Relaxed structures: RuNiAl2

The Ni and Ru atoms of RuNiAl2 were arranged in different patterns on the sites that they share. All patterns used one cell of 16 atoms with 8 of these sites, and the atoms and the lattice relaxed.

RuNiAl2 (Cmmm), relaxed in vdW-DF-cx (VASP):
{"group": "Cmmm", "cell": {"a": 5.742, "b": 11.573, "c": 3.028}, "sites": [["Al", "4e", 0.25, 0.25, 0], ["Al", "4g", 0.2495, 0, 0], ["Ni", "4j", 0, 0.121, 0.5], ["Ru", "4j", 0, 0.371, 0.5]]}

RuNiAl2 (Cmmm), relaxed in TPSS (VASP):
{"group": "Cmmm", "cell": {"a": 5.75, "b": 11.585, "c": 3.035}, "sites": [["Al", "4e", 0.25, 0.25, 0], ["Al", "4g", 0.2488, 0, 0], ["Ni", "4j", 0, 0.1211, 0.5], ["Ru", "4j", 0, 0.371, 0.5]]}

RuNiAl2 (Cmmm), relaxed in PW91 (SIESTA):
{"group": "Cmmm", "cell": {"a": 5.797, "b": 11.686, "c": 3.058}, "sites": [["Al", "4e", 0.25, 0.25, 0], ["Al", "4g", 0.2492, 0, 0], ["Ni", "4j", 0, 0.1207, 0.5], ["Ru", "4j", 0, 0.3709, 0.5]]}

RuNiAl2 (I4/mmm), relaxed in PBEsol (GPAW):
{"group": "I4/mmm", "cell": {"a": 4.092, "c": 11.968}, "sites": [["Al", "4c", 0, 0.5, 0], ["Al", "4d", 0, 0.5, 0.25], ["Ni", "4e", 0, 0, 0.3714], ["Ru", "4e", 0, 0, 0.1246]]}

RuNiAl2 (I4/mmm), relaxed in vdW-DF-cx (VASP):
{"group": "I4/mmm", "cell": {"a": 4.097, "c": 11.976}, "sites": [["Al", "4c", 0, 0.5, 0], ["Al", "4d", 0, 0.5, 0.25], ["Ni", "4e", 0, 0, 0.1285], ["Ru", "4e", 0, 0, 0.3754]]}

RuNiAl2 (started in I4/mmm), relaxed in TPSS (VASP):
{"group": "Fmmm", "cell": {"a": 5.802, "b": 5.804, "c": 11.998}, "sites": [["Al", "8e", 0.25, 0.25, 0], ["Al", "8f", 0.25, 0.25, 0.25], ["Ni", "8i", 0, 0, 0.3716], ["Ru", "8i", 0, 0, 0.1247]]}

RuNiAl2 (started in I4/mmm), relaxed in PW91 (SIESTA):
{"group": "Fmmm", "cell": {"a": 5.852, "b": 5.854, "c": 12.092}, "sites": [["Al", "8e", 0.25, 0.25, 0], ["Al", "8f", 0.25, 0.25, 0.25], ["Ni", "8i", 0, 0, 0.3717], ["Ru", "8i", 0, 0, 0.1246]]}

RuNiAl2 (Cmmm), P4/mmm order with 67% unlike pairs, relaxed in PBEsol (GPAW):
{"group": "Cmmm", "cell": {"a": 5.761, "b": 5.768, "c": 3.013}, "sites": [["Al", "4f", 0.25, 0.25, 0.5], ["Ni", "2a", 0, 0, 0], ["Ru", "2b", 0, 0.5, 0]]}

RuNiAl2 (Cmmm), P4/mmm order with 67% unlike pairs, relaxed in vdW-DF-cx (VASP):
{"group": "Cmmm", "cell": {"a": 5.767, "b": 5.774, "c": 3.015}, "sites": [["Al", "4f", 0.25, 0.25, 0.5], ["Ni", "2a", 0, 0, 0], ["Ru", "2b", 0, 0.5, 0]]}

RuNiAl2 (Cmmm), P4/mmm order with 67% unlike pairs, relaxed in TPSS (VASP):
{"group": "Cmmm", "cell": {"a": 5.773, "b": 5.781, "c": 3.023}, "sites": [["Al", "4f", 0.25, 0.25, 0.5], ["Ni", "2a", 0, 0, 0], ["Ru", "2b", 0, 0.5, 0]]}

RuNiAl2 (Cmmm), P4/mmm order with 67% unlike pairs, relaxed in PW91 (SIESTA):
{"group": "Cmmm", "cell": {"a": 5.83, "b": 5.833, "c": 3.039}, "sites": [["Al", "4f", 0.25, 0.25, 0.5], ["Ni", "2a", 0, 0, 0], ["Ru", "2b", 0, 0.5, 0]]}

RuNiAl2 (Pmmm), P4/mmm order with 33% unlike pairs, relaxed in PBEsol (GPAW):
{"group": "Pmmm", "cell": {"a": 2.975, "b": 2.977, "c": 5.682}, "sites": [["Al", "2s", 0.5, 0, 0.2489], ["Ni", "1e", 0, 0.5, 0], ["Ru", "1g", 0, 0.5, 0.5]]}

RuNiAl2 (Pmmm), P4/mmm order with 33% unlike pairs, relaxed in vdW-DF-cx (VASP):
{"group": "Pmmm", "cell": {"a": 2.98, "b": 2.982, "c": 5.684}, "sites": [["Al", "2s", 0.5, 0, 0.2495], ["Ni", "1e", 0, 0.5, 0], ["Ru", "1g", 0, 0.5, 0.5]]}

RuNiAl2 (Pmmm), P4/mmm order with 33% unlike pairs, relaxed in TPSS (VASP):
{"group": "Pmmm", "cell": {"a": 2.985, "b": 2.988, "c": 5.692}, "sites": [["Al", "2s", 0.5, 0, 0.249], ["Ni", "1e", 0, 0.5, 0], ["Ru", "1g", 0, 0.5, 0.5]]}

RuNiAl2 (Pmmm), P4/mmm order with 33% unlike pairs, relaxed in PW91 (SIESTA):
{"group": "Pmmm", "cell": {"a": 3.007, "b": 3.009, "c": 5.741}, "sites": [["Al", "2s", 0.5, 0, 0.2487], ["Ni", "1e", 0, 0.5, 0], ["Ru", "1g", 0, 0.5, 0.5]]}
